Tetragonal Mg2Ag2AsP from first principles

Mg2Ag2AsP was built from MgCuP (P4/nmm) by replacing Cu by Ag, then making a 2 + 2 superlattice of P and As (001) planes (on the ordered crystal's own axes).

Method
The geometry is from r2SCAN (our DFT code, 500 eV cutoff) under symmetry constraints. Values from PBEsol (our DFT code) and the machine-learned potential PET-OMAD-S follow a separate relaxation.

Computing times, on virtual CPUs of a shared AMD EPYC server
Method | k-points | One run
r2SCAN (our DFT code) | 7×7×2 | 43 s on 1 CPU
r2SCAN (VASP) | 7×7×2 | not given
PBEsol (our DFT code) | 7×7×2 | 30 s on 1 CPU
r2SCAN+D3(BJ) (our DFT code) | 7×7×2 | 24 s on 1 CPU
mTASK (VASP) | 7×7×2 | not given
HSE06 (our DFT code) | 7×7×2 | 61 s on 4 CPUs
PET-OMAD-S | n/a | under 1 s on 1 CPU
One run is the wall time to compute the 12-atom cell from scratch, at fixed geometry with those k-points, plus any analysis of its bands, orbitals and charges, which differs between methods.

The formation energy's elemental references include orthorhombic P.

Structure
The crystal is tetragonal (P4/nmm). Its primitive cell in JSON:
{"lattice_angstrom": [[4.0063, 0.0, 0.0], [0.0, 4.0063, 0.0], [0.0, 0.0, 13.694]], "species": ["Mg", "Mg", "Mg", "Mg", "As", "As", "P", "P", "Ag", "Ag", "Ag", "Ag"], "fractional": [[0.5, 0.0, 0.165], [0.5, 0.0, 0.6754], [0.0, 0.5, 0.3246], [0.0, 0.5, 0.835], [0.5, 0.0, 0.3575], [0.0, 0.5, 0.6425], [0.5, 0.0, 0.8646], [0.0, 0.5, 0.1354], [0.0, 0.0, 0.0], [0.0, 0.0, 0.5], [0.5, 0.5, 0.0], [0.5, 0.5, 0.5]]}

Properties
Property | r2SCAN | PBEsol | PET-OMAD-S
Formation energy (eV/atom) | −0.341 | −0.301 | −0.307
Volume per atom (Å³) | 18.32 | 17.96 | 17.94
Bulk modulus (GPa) | n/a | 82 | 76
Shear modulus (GPa) | n/a | 31 | 31

It has no band gap in r2SCAN. It has none in HSE06 either. mTASK in the program VASP disagrees on the band gap, giving 0.42 eV.

Stability
At 0 K, PBEsol finds no imaginary vibration at the zone centre.